Relaxed structures: Sn3Ge

One point defect at a time was put into strained Sn3Ge: Ge vacancy; Sn-on-Ge antisite; Sn interstitial. The perfect cell has 32 atoms. Its lattice was held, and the atoms relaxed.

Sn3Ge (P-4m2), under -1.6% of biaxial strain in the (001) plane, relaxed in PBE:
{"group": "P-4m2", "cell": {"a": 4.478, "c": 6.547}, "sites": [["Ge", "1d", 0, 0, 0.5], ["Sn", "1b", 0.5, 0.5, 0], ["Sn", "2g", 0, 0.5, 0.266]]}

A neutral Ge vacancy in Sn3Ge (P-4m2), under -1.6% of biaxial strain in the (001) plane, 32-atom cell, relaxed in PBE:
{"group": "I-42m", "cell": {"a": 12.665, "c": 13.093}, "sites": [["Ge", "2b", 0, 0, 0.5], ["Ge", "4c", 0, 0.5, 0], ["Ge", "8i", 0.2482, 0.2482, 0.9965], ["Sn", "8i", 0.1061, 0.1061, 0.9139], ["Sn", "8i", 0.1246, 0.1246, 0.3791], ["Sn", "16j", 0.007, 0.2423, 0.7584], ["Sn", "16j", 0.1267, 0.3728, 0.6185]]}

A neutral Sn-on-Ge antisite in Sn3Ge (P-4m2), under -1.6% of biaxial strain in the (001) plane, 32-atom cell, relaxed in PBE:
{"group": "I-42m", "cell": {"a": 12.665, "c": 13.093}, "sites": [["Ge", "2b", 0, 0, 0.5], ["Ge", "4c", 0, 0.5, 0], ["Ge", "8i", 0.2476, 0.2476, 0.4998], ["Sn", "2a", 0, 0, 0], ["Sn", "8i", 0.1237, 0.1237, 0.3826], ["Sn", "8i", 0.1315, 0.1315, 0.8776], ["Sn", "16j", 0.0002, 0.252, 0.2514], ["Sn", "16j", 0.1243, 0.3752, 0.116]]}

A neutral Sn interstitial in Sn3Ge (P-4m2), under -1.6% of biaxial strain in the (001) plane, 32-atom cell, relaxed in PBE:
{"group": "Fmm2", "cell": {"a": 17.911, "b": 17.911, "c": 13.093}, "sites": [["Ge", "4a", 0, 0, 0.0124], ["Ge", "4a", 0, 0, 0.7553], ["Ge", "8b", 0.25, 0.25, 0.258], ["Ge", "8c", 0, 0.2413, 0.7614], ["Ge", "8d", 0.2488, 0, 0.2533], ["Sn", "4a", 0, 0, 0.2592], ["Sn", "8c", 0, 0.1226, 0.6367], ["Sn", "8c", 0, 0.137, 0.1425], ["Sn", "8d", 0.1273, 0, 0.8686], ["Sn", "8d", 0.1323, 0, 0.3809], ["Sn", "16e", 0.1257, 0.1253, 0.007], ["Sn", "16e", 0.1258, 0.2494, 0.8732], ["Sn", "16e", 0.1268, 0.127, 0.5081], ["Sn", "16e", 0.2494, 0.1262, 0.1418]]}
